Relaxed structures: HfTa2Nb2C5

Biaxial strain was applied to HfTa2Nb2C5 in the (001) plane. Positive strain is tensile. Indices refer to the conventional cell of the ordered crystal (Imm2). The atoms and the rest of the lattice relaxed, so that the only stress is the imposed one.

HfTa2Nb2C5 (Imm2), +1% biaxial strain in the (001) plane, relaxed in PBE (GPAW):
{"group": "Imm2", "cell": {"a": 3.225, "b": 4.545, "c": 15.869}, "sites": [["C", "2b", 0, 0.5, 0.1968], ["C", "2b", 0, 0.5, 0.4022], ["C", "2b", 0, 0.5, 0.6001], ["C", "2b", 0, 0.5, 0.8011], ["C", "2b", 0, 0.5, 0], ["Hf", "2a", 0, 0, 0.7996], ["Nb", "2a", 0, 0, 0.0017], ["Nb", "2a", 0, 0, 0.1983], ["Ta", "2a", 0, 0, 0.4015], ["Ta", "2a", 0, 0, 0.5986]]}

HfTa2Nb2C5 (Imm2), +2% biaxial strain in the (001) plane, relaxed in PBE (GPAW):
{"group": "Imm2", "cell": {"a": 3.256, "b": 4.59, "c": 15.781}, "sites": [["C", "2b", 0, 0.5, 0.1968], ["C", "2b", 0, 0.5, 0.4022], ["C", "2b", 0, 0.5, 0.6002], ["C", "2b", 0, 0.5, 0.8012], ["C", "2b", 0, 0.5, 0.9999], ["Hf", "2a", 0, 0, 0.7996], ["Nb", "2a", 0, 0, 0.0018], ["Nb", "2a", 0, 0, 0.1983], ["Ta", "2a", 0, 0, 0.4014], ["Ta", "2a", 0, 0, 0.5985]]}

HfTa2Nb2C5 (Imm2), +3% biaxial strain in the (001) plane, relaxed in PBE (GPAW):
{"group": "Imm2", "cell": {"a": 3.288, "b": 4.635, "c": 15.693}, "sites": [["C", "2b", 0, 0.5, 0.1967], ["C", "2b", 0, 0.5, 0.4023], ["C", "2b", 0, 0.5, 0.6002], ["C", "2b", 0, 0.5, 0.8012], ["C", "2b", 0, 0.5, 0.9999], ["Hf", "2a", 0, 0, 0.7996], ["Nb", "2a", 0, 0, 0.002], ["Nb", "2a", 0, 0, 0.1983], ["Ta", "2a", 0, 0, 0.4014], ["Ta", "2a", 0, 0, 0.5984]]}

HfTa2Nb2C5 (Imm2), +3% biaxial strain in the (001) plane, other dimensions held, relaxed in PBE (GPAW):
{"group": "Imm2", "cell": {"a": 3.288, "b": 4.635, "c": 15.957}, "sites": [["C", "2b", 0, 0.5, 0.1966], ["C", "2b", 0, 0.5, 0.4022], ["C", "2b", 0, 0.5, 0.6002], ["C", "2b", 0, 0.5, 0.8014], ["C", "2b", 0, 0.5, 0], ["Hf", "2a", 0, 0, 0.7996], ["Nb", "2a", 0, 0, 0.0019], ["Nb", "2a", 0, 0, 0.198], ["Ta", "2a", 0, 0, 0.4017], ["Ta", "2a", 0, 0, 0.5984]]}
